Trigonal TiRhAl2 from first principles

This crystal was modelled from TiAgAl2 (P3m1; itself made from Ti by substitution) by replacing Ag by Rh.

The geometry is from PBEsol (420 eV cutoff) under symmetry constraints. Values from the machine-learned potential PET-MAD-S 1.6 follow a separate relaxation.

Computing times, on virtual CPUs of a shared Intel Xeon (Granite Rapids) server
Method | k-points | One run
PBEsol | 14×14×4 | 26 s on 1 CPU
r2SCAN | 14×14×4 | 21 s on 1 CPU
PET-MAD-S 1.6 | n/a | under 1 s on 1 CPU
One run is the wall time to compute the 4-atom cell from scratch, at fixed geometry with those k-points, plus any analysis of its bands, orbitals and charges, which differs between methods.

The plasma energy is the unscreened one, from the bands' slopes on the Fermi surface, which was sampled on a fine grid of its own, and not on the k-mesh. It is not the plasmon's energy, which is shifted by transitions between bands. Among metals that have been measured, Drude fits to optical data mostly come within 10% of such values for simple and noble metals. They are up to about 40% lower for transition metals and their compounds, and lower still for strongly correlated ones. The mean over directions is a root mean square. The product ρλ of resistivity and mean free path follows from the Fermi surface alone, which was sampled on a fine grid of its own, and not on the k-mesh. It assumes one mean free path λ for all electrons, and gives neither ρ nor λ by itself. The smaller it is, the less resistivity a thin film's or wire's surfaces add. As a guide to real films it is rough: among metals that have been measured, fits to resistivity against thickness match it for some, and are larger for most, at times tenfold. The mean over directions is a harmonic one.

Method | Formation energy (eV/atom) | Volume per atom (Å³) | Drude plasma energy (mean over directions), in eV | Resistivity times mean free path, ρλ (mean over directions), in 10⁻¹⁶ Ω m²
PBEsol | −0.384 | 15.18 | 3.71 | 9.9
PET-MAD-S 1.6 | −0.423 | 15.35 | n/a | n/a

It has no band gap in PBEsol, and the states at the Fermi level are mainly Ti d and Rh d.

At 0 K, PBEsol finds no imaginary vibration in a supercell of 128 atoms.

data_TiRhAl2
_symmetry_space_group_name_H-M 'P3m1'
_symmetry_Int_Tables_number 156
_cell_length_a 2.886
_cell_length_b 2.886
_cell_length_c 8.416
_cell_angle_alpha 90
_cell_angle_beta 90
_cell_angle_gamma 120
loop_
_atom_site_label
_atom_site_fract_x
_atom_site_fract_y
_atom_site_fract_z
Al1 0 0 0.125
Al2 0.3333 0.6667 0.8572
Ti1 0.3333 0.6667 0.3892
Rh1 0 0 0.6286